Computed properties of Be2Zn3Se4Te (Imm2)

Be2Zn3Se4Te was modelled from Mg2Zn3Se4Te (Imm2; itself made from Zn5Se4Te by substitution) by replacing Mg by Be.

We optimised the atoms and lattice with plane-wave r2SCAN in our DFT code, keeping the symmetry. We then ran the hybrid HSE06 (VASP) and the hybrid HSEsol+SOC (our DFT code) on the result. For comparison we relaxed it with PBEsol (our DFT code).

Computing times, on virtual CPUs of a shared AMD EPYC server
Method | k-points | One run
r2SCAN (our DFT code) | 6×6×6 | 2.7 min on 1 CPU
PBEsol (our DFT code) | 6×6×6 | 1.7 min on 1 CPU
TASK (VASP) | 6×6×6 | not given
r2SCAN+D4+SOC (our DFT code) | 6×6×6 | 4.9 min on 2 CPUs
HSE06 (VASP) | 3×3×3 | not given
HSEsol+SOC (our DFT code) | 3×3×3 | 7.6 min on 4 CPUs
One run is the wall time to compute the 10-atom cell from scratch, at fixed geometry with those k-points, plus any analysis of its bands, orbitals and charges, which differs between methods.

HSEsol is HSE06's screened hybrid on PBEsol in place of PBE.

data_Be2Zn3Se4Te
_symmetry_space_group_name_H-M 'Imm2'
_symmetry_Int_Tables_number 44
_cell_length_a 3.92
_cell_length_b 3.931
_cell_length_c 27.967
_cell_angle_alpha 90
_cell_angle_beta 90
_cell_angle_gamma 90
loop_
_atom_site_label
_atom_site_fract_x
_atom_site_fract_y
_atom_site_fract_z
Be1 0 0 0.8113
Be2 0 0 0.3984
Zn1 0 0 0.2004
Zn2 0 0 0.5967
Zn3 0 0 0.9931
Se1 0 0.5 0.1486
Se2 0.5 0 0.045
Se3 0.5 0 0.441
Se4 0 0.5 0.355
Te1 0.5 0 0.2606

At 0 K, r2SCAN finds no imaginary vibration at the zone centre.

Property | Method and value
Band gap (eV) | r2SCAN gives 1.96, HSE06 gives 2.46, PBEsol gives 1.38, HSEsol+SOC gives 2.22
Formation energy (eV/atom) | r2SCAN gives −0.767, PBEsol gives −0.612
Volume per atom (Å³) | r2SCAN gives 21.55, PBEsol gives 21.13
Mean static permittivity | r2SCAN gives 9.1, PBEsol gives 9.7
Bulk modulus (GPa) | PBEsol gives 67
Harmonic-mean electron mass (m_e) | r2SCAN gives 0.186, PBEsol gives 0.155

In r2SCAN the gap is direct; the valence edge is mainly Te p and Se p; the conduction edge is mainly Zn s and Se s.